Computed properties of Ir2SnGe (Pmma)

This crystal was derived from IrSn (P63/mmc) by making a 1 + 1 superlattice of Sn and Ge (11-20) planes.

Method
The geometry is from r2SCAN (VASP, 500 eV cutoff) under symmetry constraints. Values from the machine-learned potential PET-MAD-S 1.6 follow a separate relaxation.

Computing times, on virtual CPUs of a shared Intel Xeon server
Method | k-points | One run
r2SCAN (VASP) | 10×7×6 | not given
r2SCAN (GPAW) | 10×7×6 | 4.1 min on 8 CPUs
MS2 (VASP) | 10×7×6 | not given
PET-MAD-S 1.6 | n/a | under 1 s on 1 CPU
One run is the wall time to compute the 8-atom cell from scratch, at fixed geometry with those k-points, plus any analysis of its bands, orbitals and charges, which differs between methods.

A machine-learned potential finds that this structure, once disturbed, distorts and gains at least 30 meV per atom. The density of states is a broadened average over interpolated bands, and can be 20% or more from the value at the Fermi level itself.

Structure
The crystal is orthorhombic (Pmma). Its primitive cell in extended XYZ format, in Å:
8
Lattice="0 0 3.8617 5.5736 0 0 0 6.6787 0" pbc="T T T"
Ge 4.18 4.445 0
Ge 1.393 2.233 0
Sn 4.18 1.116 1.931
Sn 1.393 5.562 1.931
Ir 0 0 0
Ir 0 3.339 1.931
Ir 2.787 0 0
Ir 2.787 3.339 1.931

Stability
At 0 K, PET-MAD-S 1.6 finds it unstable, with imaginary vibration at the zone centre (down to 59i cm⁻¹).

Properties
Property | r2SCAN | PET-MAD-S 1.6
Formation energy (eV/atom) | −0.204 | −0.188
Volume per atom (Å³) | 17.97 | 17.92
Bulk modulus (GPa) | n/a | 168
Density of states within 0.4 eV of E_F (states/eV per atom) | 0.37 | n/a

It has no band gap in r2SCAN, and the states at the Fermi level are mainly Ir d.